Relaxed structures: Y2Pt4InGe3

In Y2Pt4InGe3, one Ge atom in 9 (8-fold site) was replaced by Si, Ga or Sn. All runs used one cell of 30 atoms, in which the atoms and the lattice relaxed.

Y2Pt4InGe3 (C222), relaxed in PBEsol:
{"group": "C222", "cell": {"a": 5.748, "b": 5.8, "c": 11.166}, "sites": [["Ge", "2d", 0, 0, 0.5], ["Ge", "4k", 0.25, 0.25, 0.1328], ["In", "2c", 0, 0.5, 0.5], ["Pt", "2a", 0, 0, 0], ["Pt", "2b", 0, 0.5, 0], ["Pt", "4k", 0.25, 0.25, 0.3459], ["Y", "4k", 0.25, 0.25, 0.7629]]}

Y2Pt4InGe3 (C222), relaxed in r2SCAN:
{"group": "C222", "cell": {"a": 5.801, "b": 5.888, "c": 11.107}, "sites": [["Ge", "2d", 0, 0, 0.5], ["Ge", "4k", 0.25, 0.25, 0.1314], ["In", "2c", 0, 0.5, 0.5], ["Pt", "2a", 0, 0, 0], ["Pt", "2b", 0, 0.5, 0], ["Pt", "4k", 0.25, 0.25, 0.3466], ["Y", "4k", 0.25, 0.25, 0.7624]]}

Si substituting for Ge (8-fold site) in Y2Pt4InGe3 (C222), 1 in 9, relaxed in PBEsol:
{"group": "C222", "cell": {"a": 5.796, "b": 17.274, "c": 11.11}, "sites": [["Ge", "4h", 0, 0.3343, 0.5], ["Ge", "4k", 0.25, 0.25, 0.1324], ["Ge", "8l", 0.2496, 0.4162, 0.8659], ["In", "2c", 0, 0.5, 0.5], ["In", "4h", 0, 0.1669, 0.5], ["Pt", "2a", 0, 0, 0], ["Pt", "2b", 0, 0.5, 0], ["Pt", "4g", 0, 0.1661, 0], ["Pt", "4g", 0, 0.3334, 0], ["Pt", "4k", 0.25, 0.25, 0.3464], ["Pt", "8l", 0.2319, 0.0777, 0.6511], ["Si", "2d", 0, 0, 0.5], ["Y", "4k", 0.25, 0.25, 0.763], ["Y", "8l", 0.245, 0.4156, 0.2378]]}

Si substituting for Ge (8-fold site) in Y2Pt4InGe3 (C222), 1 in 9, relaxed in r2SCAN:
{"group": "C222", "cell": {"a": 5.936, "b": 17.367, "c": 11.006}, "sites": [["Ge", "4h", 0, 0.3342, 0.5], ["Ge", "4k", 0.25, 0.25, 0.1306], ["Ge", "8l", 0.2488, 0.4162, 0.8676], ["In", "2c", 0, 0.5, 0.5], ["In", "4h", 0, 0.1671, 0.5], ["Pt", "2a", 0, 0, 0], ["Pt", "2b", 0, 0.5, 0], ["Pt", "4g", 0, 0.1658, 0], ["Pt", "4g", 0, 0.3331, 0], ["Pt", "4k", 0.25, 0.25, 0.3474], ["Pt", "8l", 0.234, 0.0785, 0.6497], ["Si", "2d", 0, 0, 0.5], ["Y", "4k", 0.25, 0.25, 0.7626], ["Y", "8l", 0.2475, 0.4161, 0.2384]]}

Ga substituting for Ge (8-fold site) in Y2Pt4InGe3 (C222), 1 in 9, relaxed in PBEsol:
{"group": "C222", "cell": {"a": 5.792, "b": 17.281, "c": 11.153}, "sites": [["Ga", "2d", 0, 0, 0.5], ["Ge", "4h", 0, 0.3324, 0.5], ["Ge", "4k", 0.25, 0.25, 0.1333], ["Ge", "8l", 0.2499, 0.0834, 0.8677], ["In", "2c", 0, 0.5, 0.5], ["In", "4h", 0, 0.165, 0.5], ["Pt", "2a", 0, 0, 0], ["Pt", "2b", 0, 0.5, 0], ["Pt", "4g", 0, 0.167, 0], ["Pt", "4g", 0, 0.3332, 0], ["Pt", "4k", 0.25, 0.25, 0.3468], ["Pt", "8l", 0.2465, 0.4161, 0.6545], ["Y", "4k", 0.25, 0.25, 0.7615], ["Y", "8l", 0.2478, 0.0828, 0.2389]]}

Ga substituting for Ge (8-fold site) in Y2Pt4InGe3 (C222), 1 in 9, relaxed in r2SCAN:
{"group": "C222", "cell": {"a": 5.915, "b": 17.861, "c": 10.827}, "sites": [["Ga", "2d", 0, 0, 0.5], ["Ge", "4h", 0, 0.3324, 0.5], ["Ge", "4k", 0.25, 0.25, 0.1304], ["Ge", "8l", 0.2453, 0.0835, 0.8714], ["In", "2c", 0, 0.5, 0.5], ["In", "4h", 0, 0.1649, 0.5], ["Pt", "2a", 0, 0, 0], ["Pt", "2b", 0, 0.5, 0], ["Pt", "4g", 0, 0.17, 0], ["Pt", "4g", 0, 0.3356, 0], ["Pt", "4k", 0.25, 0.25, 0.3509], ["Pt", "8l", 0.2455, 0.4158, 0.651], ["Y", "4k", 0.25, 0.25, 0.7606], ["Y", "8l", 0.249, 0.0827, 0.2394]]}

Sn substituting for Ge (8-fold site) in Y2Pt4InGe3 (C222), 1 in 9, relaxed in PBEsol:
{"group": "C222", "cell": {"a": 5.837, "b": 17.417, "c": 11.126}, "sites": [["Ge", "4h", 0, 0.332, 0.5], ["Ge", "4k", 0.25, 0.25, 0.1311], ["Ge", "8l", 0.2492, 0.0828, 0.8688], ["In", "2c", 0, 0.5, 0.5], ["In", "4h", 0, 0.1687, 0.5], ["Pt", "2a", 0, 0, 0], ["Pt", "2b", 0, 0.5, 0], ["Pt", "4g", 0, 0.1669, 0], ["Pt", "4g", 0, 0.3336, 0], ["Pt", "4k", 0.25, 0.25, 0.3449], ["Pt", "8l", 0.236, 0.4117, 0.6551], ["Sn", "2d", 0, 0, 0.5], ["Y", "4k", 0.25, 0.25, 0.7646], ["Y", "8l", 0.2484, 0.0835, 0.2347]]}

Sn substituting for Ge (8-fold site) in Y2Pt4InGe3 (C222), 1 in 9, relaxed in r2SCAN:
{"group": "C222", "cell": {"a": 6.0, "b": 17.961, "c": 10.768}, "sites": [["Ge", "4h", 0, 0.3319, 0.5], ["Ge", "4k", 0.25, 0.25, 0.1311], ["Ge", "8l", 0.237, 0.0844, 0.8745], ["In", "2c", 0, 0.5, 0.5], ["In", "4h", 0, 0.1663, 0.5], ["Pt", "2a", 0, 0, 0], ["Pt", "2b", 0, 0.5, 0], ["Pt", "4g", 0, 0.1755, 0], ["Pt", "4g", 0, 0.3389, 0], ["Pt", "4k", 0.25, 0.25, 0.3527], ["Pt", "8l", 0.2341, 0.4121, 0.6529], ["Sn", "2d", 0, 0, 0.5], ["Y", "4k", 0.25, 0.25, 0.7615], ["Y", "8l", 0.246, 0.4161, 0.2334]]}
